Crystal record: GdTiO2S (P4/mmm)

GdTiO2S was modelled from LaTiO2S (P4/mmm; itself made from LaTiO3 by substitution) by replacing La by Gd.

We optimised the atoms and lattice with plane-wave PBE in VASP, keeping the symmetry. We then ran r2SCAN+rVV10 (VASP) on the result. For comparison we relaxed it with the machine-learned potential MACE-MPA-0.

Computing times, on virtual CPUs of a shared server
Method | k-points | One run
PBE (VASP) | 10×10×8 | 3.1 min on 4 CPUs
r2SCAN+rVV10 (VASP) | 10×10×8 | 8.3 min on 6 CPUs
MACE-MPA-0 | n/a | under 1 s on 1 CPU
One run is the wall time to compute the 5-atom cell from scratch, at fixed geometry with those k-points, plus any analysis of its bands, orbitals and charges, which differs between methods.

A machine-learned potential finds that this structure, once disturbed, distorts and gains at least 259 meV per atom. The formation energy's elemental references include the S8 molecule. PBE: Without U the 4f levels lie too near the Fermi level. r2SCAN+rVV10: Without U the 4f levels lie too near the Fermi level. The spins were started parallel, and another order may lie lower.

Method | Formation energy (eV/atom) | Spin moment per atom (μB) | Volume per atom (Å³) | Bulk modulus (GPa)
PBE | −2.438 | 1.34 | 14.88 | n/a
MACE-MPA-0 | −2.519 | n/a | 14.69 | 132
r2SCAN+rVV10 | n/a | 1.38 | n/a | n/a

It has no band gap in PBE, and the states at the Fermi level are mainly Gd f.

At 0 K, MACE-MPA-0 finds it unstable, with imaginary vibration at the zone centre (down to 185i cm⁻¹).

The crystal is tetragonal (P4/mmm). Its primitive cell in JSON:
{"lattice_angstrom": [[3.9221, 0.0, 0.0], [0.0, 3.9221, 0.0], [0.0, 0.0, 4.8369]], "species": ["O", "O", "S", "Ti", "Gd"], "fractional": [[0.0, 0.5, 0.5], [0.5, 0.0, 0.5], [0.5, 0.5, 0.0], [0.5, 0.5, 0.5], [0.0, 0.0, 0.0]]}